Crystal record: Al7N2P2As3 (Cm)

Al7N2P2As3 was derived from Ga7N2P2As3 (Cm; itself made from GaAs by substitution) by replacing Ga by Al.

How was it computed?
HSE06: hybrid DFT (our DFT code), gave the structure
r2SCAN: meta-GGA DFT (our DFT code), relaxed for itself
SevenNet-0: machine-learned potential, relaxed for itself

Computing times, on virtual CPUs of a shared Intel Xeon server
Method | k-points | One run
HSE06 (our DFT code) | 8×8×3 | 2.6 min on 6 CPUs
r2SCAN (our DFT code) | 8×8×3 | 4.2 min on 2 CPUs
r2SCAN+rVV10 (our DFT code) | 8×8×3 | 3.1 min on 1 CPU
RS-DDH (our DFT code) | 4×4×2 | 3.5 min on 1 CPU
SevenNet-0 | n/a | under 1 s on 1 CPU
One run is the wall time to compute the 14-atom cell from scratch, at fixed geometry with those k-points, plus any analysis of its bands, orbitals and charges, which differs between methods. One run of RS-DDH (our DFT code) leaves out the run for its permittivity.

The formation energy's elemental references include orthorhombic P.

Where are the atoms?
The crystal is monoclinic (Cm). Its primitive cell in POSCAR format:
Al7N2P2As3
1.0
6.0994 -1.8554 0.0845
6.0994 1.8554 0.0845
-0.9556 0 10.9709
N P Al As
2 2 7 3
Direct
0.9488 0.9488 0.6194
0.2557 0.2557 0.7344
0.3884 0.3884 0.3402
0.1087 0.1087 0.1805
0.0181 0.0181 0.9871
0.5708 0.5708 0.2974
0.1161 0.1161 0.6186
0.7378 0.7378 0.8076
0.2925 0.2925 0.1456
0.8667 0.8667 0.4659
0.4048 0.4048 0.6866
0.5466 0.5466 0.8551
0.6688 0.6688 0.4959
0.8263 0.8263 0.0158

What is known of its stability?
At 0 K, PBEsol in our DFT code finds no imaginary vibration at the zone centre.

What does the calculation predict?
Property | HSE06 | r2SCAN | SevenNet-0
Band gap (eV) | 1.57 | 1.30 | n/a
Formation energy (eV/atom) | −0.667 | −0.709 | −0.579
Volume per atom (Å³) | 17.76 | 17.81 | 18.09
Bulk modulus (GPa) | n/a | n/a | 92

In HSE06 the gap is nearly direct. PBEsol in our DFT code disagrees on the band gap, giving 0.81 eV. Local-orbital LDA in the program CP2K disagrees on the band gap, giving 0.88 eV.